Relaxed structures: Ge4Si3

In Ge4Si3, one Ge atom in 24 (site 4 of 8) was replaced by Ga, In or Sn. All runs used one cell of 42 atoms, in which the atoms and the lattice relaxed.

Ge4Si3 (Cm), relaxed in PBE (GPAW):
{"group": "Cm", "cell": {"a": 6.9, "b": 3.984, "c": 22.868, "beta": 95.78}, "sites": [["Ge", "2a", 0.0355, 0, 0.1063], ["Ge", "2a", 0.1056, 0.5, 0.817], ["Ge", "2a", 0.1428, 0, 0.4283], ["Ge", "2a", 0.1793, 0, 0.5379], ["Ge", "2a", 0.2149, 0.5, 0.1445], ["Ge", "2a", 0.2513, 0.5, 0.2539], ["Ge", "2a", 0.285, 0, 0.8551], ["Ge", "2a", 0.3215, 0, 0.9645], ["Si", "2a", 0.0701, 0.5, 0.7101], ["Si", "2a", 0.3577, 0.5, 0.5732], ["Si", "2a", 0.3924, 0.5, 0.6773], ["Si", "2a", 0.4297, 0, 0.2892], ["Si", "2a", 0.4644, 0, 0.393], ["Si", "2a", 0.4999, 0.5, 0.9997]]}

Ga substituting for Ge (site 4 of 8) in Ge4Si3 (Cm), 1 in 24, relaxed in PBE (GPAW):
42
Lattice="-5.9835 -3.454 -0.002 -5.984 3.4549 -0.004 1.9834 -1.1451 -22.7188" pbc="T T T"
Ge -5.993 -1.145 -20.302
Ge -2.004 -1.147 -20.3
Ge -3.999 2.309 -20.308
Ge -7.99 0.005 -19.441
Ge -3.999 0.008 -19.439
Ge -0.009 0.005 -19.437
Ge -7.99 0.004 -16.948
Ge -3.998 0.009 -16.946
Ge -0.006 0.004 -16.944
Si -5.998 1.155 -16.151
Si -3.998 -2.292 -16.149
Si -2 1.155 -16.148
Si -3.996 -2.308 -13.782
Si -5.983 1.161 -13.784
Si -2.01 1.161 -13.781
Ge -5.991 -1.146 -12.98
Ge -2.002 -1.147 -12.978
Ge -3.998 2.308 -12.975
Ge -5.988 -1.148 -10.471
Ge -1.999 -1.149 -10.469
Ga -3.993 2.306 -10.485
Si -7.98 0.006 -9.718
Si -3.995 -0.001 -9.716
Si -0.01 0.006 -9.715
Si -7.97 0.008 -7.345
Si -3.991 -0.01 -7.343
Si -0.012 0.007 -7.342
Si -3.991 -2.307 -6.602
Si -5.981 1.156 -6.604
Si -2.002 1.156 -6.602
Ge -3.99 -2.306 -4.168
Ge -5.981 1.155 -4.17
Ge -1.998 1.154 -4.168
Ge -1.997 -1.15 -3.304
Ge -5.985 -1.15 -3.306
Ge -3.991 2.304 -3.297
Ge -5.984 -1.15 -0.811
Ge -1.995 -1.151 -0.809
Ge -3.989 2.303 -0.805
Si -7.978 0.001 -0.014
Si -3.99 0 -0.012
Si -0.001 0.001 -0.014

In substituting for Ge (site 4 of 8) in Ge4Si3 (Cm), 1 in 24, relaxed in PBE (GPAW):
42
Lattice="-6.0015 -3.4645 -0.0019 -6.0019 3.4652 -0.0037 1.99 -1.1489 -22.8029" pbc="T T T"
Ge -2.009 -1.151 -20.379
Ge -6.009 -1.149 -20.381
Ge -4.011 2.316 -20.395
Ge -8.016 0.002 -19.529
Ge -4.01 0.011 -19.527
Ge -0.006 0.004 -19.525
Ge -8.018 0.001 -17.035
Ge -4.009 0.014 -17.033
Ge -0.002 0.001 -17.031
Si -4.01 -2.29 -16.242
Si -6.023 1.153 -16.244
Si -1.998 1.153 -16.24
Si -4.008 -2.301 -13.874
Si -6.013 1.157 -13.876
Si -2.004 1.157 -13.872
Ge -4.01 2.315 -13.152
Ge -2.008 -1.151 -13.041
Ge -6.009 -1.15 -13.043
Ge -6.006 -1.152 -10.519
Ge -2.005 -1.153 -10.517
In -4.006 2.313 -10.535
Si -4.007 -0.101 -9.698
Si -7.918 0.056 -9.699
Si -0.097 0.056 -9.697
Si -7.982 0.014 -7.332
Si -4.003 -0.024 -7.33
Si -0.022 0.012 -7.33
Si -4.003 -2.32 -6.59
Si -5.993 1.162 -6.592
Si -2.012 1.161 -6.592
Ge -4.002 -2.319 -4.156
Ge -5.994 1.161 -4.158
Ge -2.009 1.16 -4.157
Ge -6.003 -1.153 -3.305
Ge -2.003 -1.154 -3.303
Ge -4.002 2.31 -3.282
Ge -6.002 -1.153 -0.808
Ge -2.002 -1.155 -0.806
Ge -4 2.31 -0.792
Si -8.001 0.002 -0.011
Si -4.002 -0.002 -0.009
Si -0.002 0.001 -0.016

Sn substituting for Ge (site 4 of 8) in Ge4Si3 (Cm), 1 in 24, relaxed in PBE (GPAW):
42
Lattice="-5.9982 -3.4629 0.0002 -5.9983 3.4631 0.0004 2.0005 -1.155 -22.8343" pbc="T T T"
Ge -5.996 -1.154 -20.41
Ge -1.998 -1.156 -20.41
Ge -3.999 2.309 -20.421
Ge -8 -0.004 -19.552
Ge -3.997 0.004 -19.552
Ge 0.004 -0.002 -19.553
Ge -8.004 -0.004 -17.062
Ge -3.998 0.007 -17.062
Ge 0.007 -0.004 -17.062
Si -3.998 -2.296 -16.265
Si -6.009 1.148 -16.264
Si -1.988 1.148 -16.263
Si -3.998 -2.293 -13.901
Si -6.011 1.146 -13.901
Si -1.985 1.146 -13.901
Ge -3.998 2.308 -13.189
Ge -5.997 -1.155 -13.063
Ge -1.999 -1.155 -13.063
Sn -3.998 2.309 -10.559
Ge -5.998 -1.154 -10.548
Ge -1.999 -1.155 -10.549
Si -3.998 -0.114 -9.694
Si -7.898 0.057 -9.694
Si -0.099 0.057 -9.694
Si -7.981 0.009 -7.327
Si -3.999 -0.019 -7.327
Si -0.016 0.009 -7.328
Si -3.998 -2.317 -6.586
Si -5.991 1.159 -6.586
Si -2.006 1.158 -6.586
Ge -3.999 -2.317 -4.154
Ge -5.991 1.159 -4.154
Ge -2.006 1.158 -4.154
Ge -5.998 -1.153 -3.3
Ge -2 -1.155 -3.3
Ge -3.998 2.308 -3.279
Ge -5.999 -1.153 -0.806
Ge -2.001 -1.155 -0.806
Ge -3.998 2.308 -0.792
Si -7.996 0.001 -0.003
Si -3.999 -0.002 -0.003
Si -0.002 0.001 -0.011
